Crystal record: BiNi2GaO6 (R3)

The starting structure is that of InSbNi2O6 (R3), with Sb replaced by Bi, and In replaced by Ga.

VASP relaxed the atoms and the lattice in PBE+U, with PBE PAW potentials (O, Ni_pv, Ga_d, Bi), a 520 eV cutoff, Gaussian smearing of 0.05 eV, U = 6.2 eV on Ni d and 5×5×5 k-points along the computed cell's own vectors. r2SCAN was run once at that geometry, with no U, from the same starting spins. The spins are collinear and spin–orbit coupling is left out, so no moment has an orbital part. An atom's moment is the part within a sphere round it, so the atoms' moments needn't add up to the cell's. In a test, such moments on V to Ni lay typically 0.2 to 0.4 μB from measured ordered moments. In a test, a search of spin orders like the one below ended with antiparallel spins for three in four known antiferromagnets, and with parallel ones for seven in eight ferromagnets.

Computing times, on virtual CPUs of a shared server
Method | k-points | Work | Runs | Total CPU time
PBE+U (VASP) | 5×5×5 | 1 cell of 10 atoms, relaxed | 14 | 3.3 h
r2SCAN (VASP) | 5×5×5 | 1 cell of 10 atoms, fixed geometry | 1 | 11 min
A total includes any relaxation, mostly from another method's geometry, and further runs for band edges, spin states, other properties or references, whose cells and meshes can differ.

The PBE+U formation energy is against the pure elements, each relaxed by the same method but with no U on Ni. It includes the fitted corrections of Wang et al. (2021) that the Materials Project uses: −0.687 eV for each O and −2.541 eV for each Ni. In a test on known compounds, such values lay typically 0.05 eV per atom from measured enthalpies, and over 0.18 in one case of ten. It doesn't show whether the crystal is stable against other compounds.

The crystal is trigonal, R3 (No. 146, hexagonal axes), with a = 5.262 Å, c = 14.085 Å. These and the sites are of the conventional cell, and the computed one has 10 atoms.

Element | Site | Position | Spin moment in PBE+U (μB) | Spin moment in r2SCAN (μB)
O | 9b | 0.0113, 0.2965, 0.0989 | 0.01 | 0.01
O | 9b | 0.3275, 0.3543, 0.2609 | −0.01 | −0.01
Ni | 3a | 0, 0, 0.9950 | 1.77 | 1.63
Ni | 3a | 0, 0, 0.4963 | −1.76 | −1.62
Ga | 3a | 0, 0, 0.2041 | 0.00 | 0.00
Bi | 3a | 0, 0, 0.7017 | 0.00 | 0.00

Net spin moment of the 10-atom cell: PBE+U gives 0.00 μB, r2SCAN gives 0.01 μB
Formation energy: PBE+U gives −1.515 eV/atom
Volume: PBE+U gives 11.26 Å³ per atom

In PBE+U the state given has antiparallel spins that cancel, and a gap at the computed k-points. Its spins started with sizes of 1 μB on Ni. The crystal was first relaxed from a start with parallel spins, and two other patterns of signs were then tried at that geometry. The lower lay 19 meV per atom of Ni below the first state, so it was relaxed in its turn and is the one given. The first had parallel spins, with a net moment of 4.00 μB for this cell. An order that wasn't tried may lie lower. The relaxation kept the symmetry of the atoms and their starting spins. Any distortions of under 0.02 Å were then averaged out.